Monoclinic Ag2VF5 from first principles

The starting structure is that of Li2MnF5 (C2/c), with Mn replaced by V, and Li replaced by Ag.

Method
VASP relaxed the atoms and the lattice in PBE+U, with PBE PAW potentials (F, V_pv, Ag), a 520 eV cutoff, Gaussian smearing of 0.05 eV, U = 3.25 eV on V d and 5×5×3 k-points along the computed cell's own vectors. r2SCAN was run once at that geometry, with no U, from the same starting spins. The spins are collinear and spin–orbit coupling is left out, so no moment has an orbital part. An atom's moment is the part within a sphere round it, so the atoms' moments needn't add up to the cell's. In a test, such moments on V to Ni lay typically 0.2 to 0.4 μB from measured ordered moments. In a test, a search of spin orders like the one below ended with antiparallel spins for three in four known antiferromagnets, and with parallel ones for seven in eight ferromagnets.

Computing times, on virtual CPUs of a shared server
Method | k-points | Work | Runs | Total CPU time
PBE+U (VASP) | 5×5×3 | 1 cell of 16 atoms, relaxed | 7 | 5.5 h
r2SCAN (VASP) | 5×5×3 | 1 cell of 16 atoms, fixed geometry | 1 | 94 min
A total includes any relaxation, mostly from another method's geometry, and further runs for band edges, spin states, other properties or references, whose cells and meshes can differ.

The PBE+U formation energy is against the pure elements, each relaxed by the same method but with no U on V. It includes the fitted corrections of Wang et al. (2021) that the Materials Project uses: −0.462 eV for each F and −1.700 eV for each V. In a test on known compounds, such values lay typically 0.05 eV per atom from measured enthalpies, and over 0.18 in one case of ten. It doesn't show whether the crystal is stable against other compounds.

Structure
The crystal is monoclinic (C2/c). Its 16-atom cell in extended XYZ format, in Å:
16
Lattice="5.6341 -2.8595 0.1331 5.6341 2.8595 0.1331 -2.977 0 7.3614" pbc="T T T"
F 3.401 -2.442 5.654
F 4.89 2.442 1.973
F 6.855 1.361 0.407
F 2.925 1.361 3.54
F 1.436 -1.361 7.221
F 5.367 -1.361 4.088
F 6.972 -1.631 0.863
F 2.807 -1.631 3.084
F 1.319 1.631 6.765
F 5.484 1.631 4.544
V -1.488 0 3.681
V 0 0 0
Ag 6.314 0.136 2.498
Ag 4.825 -0.136 6.179
Ag 1.978 -0.136 5.129
Ag 3.466 0.136 1.449

Spin moments in μB, in the same order of atoms:
PBE+U: 0.00 0.00 0.01 −0.01 0.01 −0.01 0.00 0.00 0.00 0.00 1.90 −1.90 0.00 0.00 0.00 0.00
r2SCAN: 0.00 0.00 0.00 0.00 0.00 0.00 0.00 0.00 0.00 0.00 1.86 −1.86 0.00 0.00 0.00 0.00

Results
Property | Method and value
Net spin moment of the 16-atom cell | PBE+U gives 0.00 μB, r2SCAN gives 0.00 μB
Formation energy | PBE+U gives −2.243 eV/atom
Volume | PBE+U gives 14.97 Å³ per atom

In PBE+U the state given has antiparallel spins that cancel, and a gap at the computed k-points. Its spins started with sizes of 3 μB on V. The crystal was first relaxed from a start with parallel spins, and one other pattern of signs was then tried at that geometry. That lay 4 meV per atom of V below the first state, so it was relaxed in its turn and is the one given. The first had parallel spins, with a net moment of 4.00 μB for this cell. So small a difference leaves the true order open. The relaxation kept the symmetry of the atoms and their starting spins. Any distortions of under 0.02 Å were then averaged out.